Crystal record: GeCr2VSe6 (R3)

The starting structure is a calculated one from the Alexandria database (agm004947362).

How was it computed?
GPAW relaxed the cell in PBEsol, with GPAW's PBE PAW data sets, plane waves to 550 eV, Gaussian smearing of 0.1 eV. That geometry also served for r2SCAN (VASP). A copy was also relaxed with the machine-learned potential MACE-MPA-0.

Computing times, on virtual CPUs of a shared AMD EPYC server
Method | k-points | One run
PBEsol (GPAW) | 6×6×6 | 3.7 min on 8 CPUs
r2SCAN (VASP) | 6×6×6 | not given
HSE06 (VASP) | 3×3×3 | not given
MACE-MPA-0 | n/a | under 1 s on 1 CPU
PBEsol+DMFT (w2dynamics) | 6×6×6 | not given
One run is the wall time to compute the 10-atom cell from scratch, at fixed geometry with those k-points, plus any analysis of its bands, orbitals and charges, which differs between methods. DMFT's k-points and times are for primitive cells, which can have fewer atoms, and one run covers its bands and all the iterations of its loop.

Bulk GeCr2VSe6 was computed with parallel spins. At its relaxed geometry under PBEsol, the lower of two antiparallel starts ends about 80 meV per magnetic atom higher, and no other order was tried.

What does the calculation predict?
Property | PBEsol | MACE-MPA-0 | r2SCAN
Formation energy (eV/atom) | −0.435 | −0.429 | n/a
Spin moment per atom (μB) | 0.73 | n/a | 0.75
Volume per atom (Å³) | 19.89 | 21.08 | n/a
Bulk modulus (GPa) | n/a | 57 | n/a

It has no band gap in PBEsol, and the states at the Fermi level are mainly V d and Cr d. Dynamical mean-field theory (PBEsol+DMFT in w2dynamics; U = 4.5 eV and J = 0.7 eV on Cr d; U = 4.9 eV and J = 0.64 eV on V d; a static U of 3 eV on Se p) describes the paramagnet at 600 K. Such results depend on U and J, and some true Mott insulators stay metals. The paramagnet is a bad metal, in which d electrons of V and Cr scatter too strongly to form quasiparticles, so it has no mass enhancement. It has unscreened d moments of up to 3.2 μB.

What is known of its stability?
At 0 K, MACE-MPA-0 finds no imaginary vibration in a supercell of 80 atoms.

Where are the atoms?
The crystal is trigonal (R3). Its primitive cell in extended XYZ format, in Å:
10
Lattice="3.197 1.8458 5.617 -3.197 1.8458 5.617 0 -3.6916 5.617" pbc="T T T"
V 0 0 5.245
Cr 0 0 16.845
Cr 0 0 8.454
Ge 0 0 13.575
Se 1.169 -1.815 9.691
Se -2.156 -0.105 9.691
Se 0.987 1.92 9.691
Se -0.855 -1.74 6.841
Se -1.079 1.611 6.841
Se 1.934 0.129 6.841